Relaxed structures: Cd9Hg6TeSe14

A second Te atom was put on Se sites at different distances from the first, in Te-doped Cd3Hg2Se5. All runs used one cell of 30 atoms, in which the atoms and the lattice relaxed.

Cd9Hg6TeSe14 (Cm), relaxed in HSE06:
{"group": "Cm", "cell": {"a": 14.496, "b": 13.13, "c": 10.71, "beta": 119.51}, "sites": [["Cd", "2a", 0.1111, 0.5, 0.4018], ["Cd", "2a", 0.1986, 0, 0.8017], ["Cd", "2a", 0.3012, 0.5, 0.1984], ["Cd", "4b", 0.1007, 0.1663, 0.4018], ["Cd", "4b", 0.2, 0.3352, 0.7974], ["Cd", "4b", 0.295, 0.1756, 0.1928], ["Hg", "2a", 0.0005, 0, 0.9991], ["Hg", "2a", 0.3986, 0, 0.6064], ["Hg", "4b", 0.4024, 0.3305, 0.6019], ["Hg", "4b", 0.4978, 0.1671, 0.0027], ["Se", "2a", 0.102, 0.5, 0.1482], ["Se", "2a", 0.1977, 0, 0.5526], ["Se", "2a", 0.2999, 0.5, 0.9487], ["Se", "2a", 0.4991, 0.5, 0.7493], ["Se", "4b", 0.0022, 0.3338, 0.755], ["Se", "4b", 0.0985, 0.1671, 0.1514], ["Se", "4b", 0.2019, 0.332, 0.5501], ["Se", "4b", 0.2965, 0.1681, 0.9457], ["Se", "4b", 0.4006, 0.3356, 0.3498], ["Te", "2a", 0.4003, 0, 0.3471]]}

Cd9Hg6TeSe14 (Cm), relaxed in PBEsol:
{"group": "Cm", "cell": {"a": 14.365, "b": 13.011, "c": 10.616, "beta": 119.51}, "sites": [["Cd", "2a", 0.1112, 0.5, 0.4021], ["Cd", "2a", 0.1983, 0, 0.8015], ["Cd", "2a", 0.3014, 0.5, 0.1977], ["Cd", "4b", 0.1007, 0.1663, 0.4022], ["Cd", "4b", 0.1997, 0.3355, 0.797], ["Cd", "4b", 0.2949, 0.1757, 0.1922], ["Hg", "2a", 0.0012, 0, 0.0001], ["Hg", "2a", 0.3987, 0, 0.6065], ["Hg", "4b", 0.4025, 0.3305, 0.6014], ["Hg", "4b", 0.4977, 0.1669, 0.0033], ["Se", "2a", 0.1027, 0.5, 0.1491], ["Se", "2a", 0.1974, 0, 0.5526], ["Se", "2a", 0.2998, 0.5, 0.9483], ["Se", "2a", 0.499, 0.5, 0.7493], ["Se", "4b", 0.0024, 0.3339, 0.7555], ["Se", "4b", 0.0991, 0.1671, 0.1525], ["Se", "4b", 0.2016, 0.332, 0.5501], ["Se", "4b", 0.2958, 0.1682, 0.945], ["Se", "4b", 0.4006, 0.3356, 0.3491], ["Te", "2a", 0.4001, 0, 0.3463]]}

Cd9Hg6TeSe14 (Cm), relaxed in r2SCAN:
{"group": "Cm", "cell": {"a": 14.482, "b": 13.124, "c": 10.7, "beta": 119.51}, "sites": [["Cd", "2a", 0.1119, 0.5, 0.4024], ["Cd", "2a", 0.1984, 0, 0.8016], ["Cd", "2a", 0.3015, 0.5, 0.1978], ["Cd", "4b", 0.1007, 0.1663, 0.4023], ["Cd", "4b", 0.2, 0.3357, 0.7971], ["Cd", "4b", 0.2947, 0.176, 0.1924], ["Hg", "2a", 0.0013, 0, 0.999], ["Hg", "2a", 0.3983, 0, 0.6052], ["Hg", "4b", 0.4029, 0.3295, 0.602], ["Hg", "4b", 0.4973, 0.1669, 0.0037], ["Se", "2a", 0.1029, 0.5, 0.149], ["Se", "2a", 0.1972, 0, 0.5525], ["Se", "2a", 0.2999, 0.5, 0.9483], ["Se", "2a", 0.4989, 0.5, 0.7485], ["Se", "4b", 0.0028, 0.3343, 0.756], ["Se", "4b", 0.0989, 0.1671, 0.1525], ["Se", "4b", 0.2016, 0.3319, 0.5501], ["Se", "4b", 0.2954, 0.1682, 0.9449], ["Se", "4b", 0.4005, 0.3357, 0.349], ["Te", "2a", 0.4003, 0, 0.3457]]}

Cd9Hg6Te2Se13 (Cm), close pair, relaxed in HSE06:
{"group": "Cm", "cell": {"a": 14.558, "b": 13.187, "c": 10.755, "beta": 119.52}, "sites": [["Cd", "2a", 0.111, 0.5, 0.4157], ["Cd", "2a", 0.1988, 0, 0.8011], ["Cd", "2a", 0.3122, 0.5, 0.1995], ["Cd", "4b", 0.1025, 0.1675, 0.4023], ["Cd", "4b", 0.1982, 0.335, 0.7989], ["Cd", "4b", 0.295, 0.1751, 0.193], ["Hg", "2a", 0.0015, 0, 0.9973], ["Hg", "2a", 0.3967, 0, 0.6081], ["Hg", "4b", 0.402, 0.3322, 0.599], ["Hg", "4b", 0.4937, 0.1728, 0.9971], ["Se", "2a", 0.1963, 0, 0.552], ["Se", "2a", 0.301, 0.5, 0.9453], ["Se", "2a", 0.4995, 0.5, 0.7478], ["Se", "4b", 0.0987, 0.1654, 0.1512], ["Se", "4b", 0.2036, 0.331, 0.5545], ["Se", "4b", 0.2942, 0.1686, 0.9451], ["Se", "4b", 0.4031, 0.334, 0.3497], ["Se", "4b", 0.4997, 0.1675, 0.7513], ["Te", "2a", 0.1032, 0.5, 0.1497], ["Te", "2a", 0.3985, 0, 0.3495]]}

Cd9Hg6Te2Se13 (Cm), close pair, relaxed in PBEsol:
{"group": "Cm", "cell": {"a": 14.428, "b": 13.063, "c": 10.659, "beta": 119.46}, "sites": [["Cd", "2a", 0.111, 0.5, 0.4162], ["Cd", "2a", 0.1986, 0, 0.8011], ["Cd", "2a", 0.3124, 0.5, 0.1986], ["Cd", "4b", 0.1027, 0.1676, 0.4027], ["Cd", "4b", 0.1977, 0.3354, 0.7988], ["Cd", "4b", 0.295, 0.1752, 0.1927], ["Hg", "2a", 0.0025, 0, 0.9982], ["Hg", "2a", 0.3967, 0, 0.6086], ["Hg", "4b", 0.402, 0.3325, 0.5982], ["Hg", "4b", 0.4933, 0.1728, 0.9973], ["Se", "2a", 0.1958, 0, 0.5519], ["Se", "2a", 0.3011, 0.5, 0.9448], ["Se", "2a", 0.4996, 0.5, 0.7478], ["Se", "4b", 0.0994, 0.1656, 0.1523], ["Se", "4b", 0.2035, 0.331, 0.5548], ["Se", "4b", 0.2935, 0.1687, 0.9445], ["Se", "4b", 0.4032, 0.334, 0.3487], ["Se", "4b", 0.4998, 0.1675, 0.7517], ["Te", "2a", 0.104, 0.5, 0.1507], ["Te", "2a", 0.3984, 0, 0.3488]]}

Cd9Hg6Te2Se13 (Cm), close pair, relaxed in r2SCAN:
{"group": "Cm", "cell": {"a": 14.548, "b": 13.18, "c": 10.749, "beta": 119.53}, "sites": [["Cd", "2a", 0.1116, 0.5, 0.4166], ["Cd", "2a", 0.1987, 0, 0.8012], ["Cd", "2a", 0.3129, 0.5, 0.1985], ["Cd", "4b", 0.1028, 0.1676, 0.4029], ["Cd", "4b", 0.1979, 0.3354, 0.7987], ["Cd", "4b", 0.2948, 0.1753, 0.1928], ["Hg", "2a", 0.0025, 0, 0.997], ["Hg", "2a", 0.3963, 0, 0.6078], ["Hg", "4b", 0.4023, 0.3316, 0.5984], ["Hg", "4b", 0.493, 0.1727, 0.998], ["Se", "2a", 0.1956, 0, 0.5521], ["Se", "2a", 0.3011, 0.5, 0.9445], ["Se", "2a", 0.4994, 0.5, 0.7469], ["Se", "4b", 0.0991, 0.1654, 0.1523], ["Se", "4b", 0.2035, 0.3309, 0.5549], ["Se", "4b", 0.293, 0.1687, 0.9445], ["Se", "4b", 0.4032, 0.334, 0.3485], ["Se", "4b", 0.5, 0.1673, 0.7521], ["Te", "2a", 0.1042, 0.5, 0.1506], ["Te", "2a", 0.3986, 0, 0.3488]]}

Cd9Hg6Te2Se13 (Cm), far pair, relaxed in HSE06:
{"group": "Cm", "cell": {"a": 14.558, "b": 13.186, "c": 10.754, "beta": 119.52}, "sites": [["Cd", "2a", 0.1111, 0.5, 0.4018], ["Cd", "2a", 0.21, 0, 0.8033], ["Cd", "2a", 0.2993, 0.5, 0.2], ["Cd", "4b", 0.0988, 0.1666, 0.4029], ["Cd", "4b", 0.2002, 0.3354, 0.798], ["Cd", "4b", 0.2945, 0.174, 0.1904], ["Hg", "2a", 0.3995, 0, 0.6046], ["Hg", "2a", 0.4992, 0.5, 0.0087], ["Hg", "4b", 0.0004, 0.3312, 0.0038], ["Hg", "4b", 0.3981, 0.3242, 0.596], ["Se", "2a", 0.1008, 0.5, 0.1483], ["Se", "2a", 0.1986, 0, 0.5493], ["Se", "2a", 0.2978, 0.5, 0.951], ["Se", "4b", 0.0024, 0.3355, 0.755], ["Se", "4b", 0.1, 0.1673, 0.1554], ["Se", "4b", 0.1995, 0.3315, 0.5496], ["Se", "4b", 0.2993, 0.1695, 0.9461], ["Se", "4b", 0.3983, 0.3342, 0.3463], ["Te", "2a", 0.0002, 0, 0.7498], ["Te", "2a", 0.4006, 0, 0.3459]]}

Cd9Hg6Te2Se13 (Cm), far pair, relaxed in PBEsol:
{"group": "Cm", "cell": {"a": 14.424, "b": 13.058, "c": 10.662, "beta": 119.44}, "sites": [["Cd", "2a", 0.1115, 0.5, 0.4022], ["Cd", "2a", 0.2097, 0, 0.8033], ["Cd", "2a", 0.2992, 0.5, 0.1996], ["Cd", "4b", 0.0987, 0.1666, 0.4035], ["Cd", "4b", 0.1999, 0.3357, 0.7977], ["Cd", "4b", 0.2943, 0.1739, 0.1894], ["Hg", "2a", 0.3992, 0, 0.6042], ["Hg", "2a", 0.4998, 0.5, 0.01], ["Hg", "4b", 0.0007, 0.3312, 0.0045], ["Hg", "4b", 0.398, 0.3238, 0.5952], ["Se", "2a", 0.1012, 0.5, 0.149], ["Se", "2a", 0.1982, 0, 0.5493], ["Se", "2a", 0.2977, 0.5, 0.9509], ["Se", "4b", 0.0027, 0.3357, 0.7555], ["Se", "4b", 0.1008, 0.1673, 0.1569], ["Se", "4b", 0.1993, 0.3315, 0.5498], ["Se", "4b", 0.2988, 0.1697, 0.9453], ["Se", "4b", 0.398, 0.3341, 0.3454], ["Te", "2a", 0.0001, 0, 0.7499], ["Te", "2a", 0.4007, 0, 0.3451]]}

Cd9Hg6Te2Se13 (Cm), far pair, relaxed in r2SCAN:
{"group": "Cm", "cell": {"a": 14.546, "b": 13.181, "c": 10.745, "beta": 119.51}, "sites": [["Cd", "2a", 0.1122, 0.5, 0.4025], ["Cd", "2a", 0.2104, 0, 0.8037], ["Cd", "2a", 0.2992, 0.5, 0.1998], ["Cd", "4b", 0.0985, 0.1666, 0.4036], ["Cd", "4b", 0.2001, 0.3358, 0.7977], ["Cd", "4b", 0.2942, 0.1742, 0.1896], ["Hg", "2a", 0.3987, 0, 0.6026], ["Hg", "2a", 0.4994, 0.5, 0.0086], ["Hg", "4b", 0.0006, 0.3308, 0.005], ["Hg", "4b", 0.3985, 0.3231, 0.5962], ["Se", "2a", 0.1012, 0.5, 0.1489], ["Se", "2a", 0.1979, 0, 0.5492], ["Se", "2a", 0.2975, 0.5, 0.9509], ["Se", "4b", 0.0029, 0.3362, 0.7558], ["Se", "4b", 0.1007, 0.1671, 0.157], ["Se", "4b", 0.1993, 0.3314, 0.5497], ["Se", "4b", 0.2986, 0.1698, 0.9453], ["Se", "4b", 0.3979, 0.3343, 0.3453], ["Te", "2a", 0.0001, 0, 0.7492], ["Te", "2a", 0.4008, 0, 0.3443]]}

Cd3Hg2Se5 (Cm), relaxed in HSE06:
{"group": "Cm", "cell": {"a": 14.431, "b": 4.357, "c": 10.664, "beta": 119.5}, "sites": [["Cd", "2a", 0.1001, 0.5, 0.4006], ["Cd", "2a", 0.2007, 0, 0.8002], ["Cd", "2a", 0.3003, 0.5, 0.2], ["Hg", "2a", 0.3996, 0, 0.5992], ["Hg", "2a", 0.5, 0.5, 0.0005], ["Se", "2a", 0.0005, 0, 0.7502], ["Se", "2a", 0.1009, 0.5, 0.1516], ["Se", "2a", 0.199, 0, 0.5497], ["Se", "2a", 0.2991, 0.5, 0.9496], ["Se", "2a", 0.3998, 0, 0.3484]]}
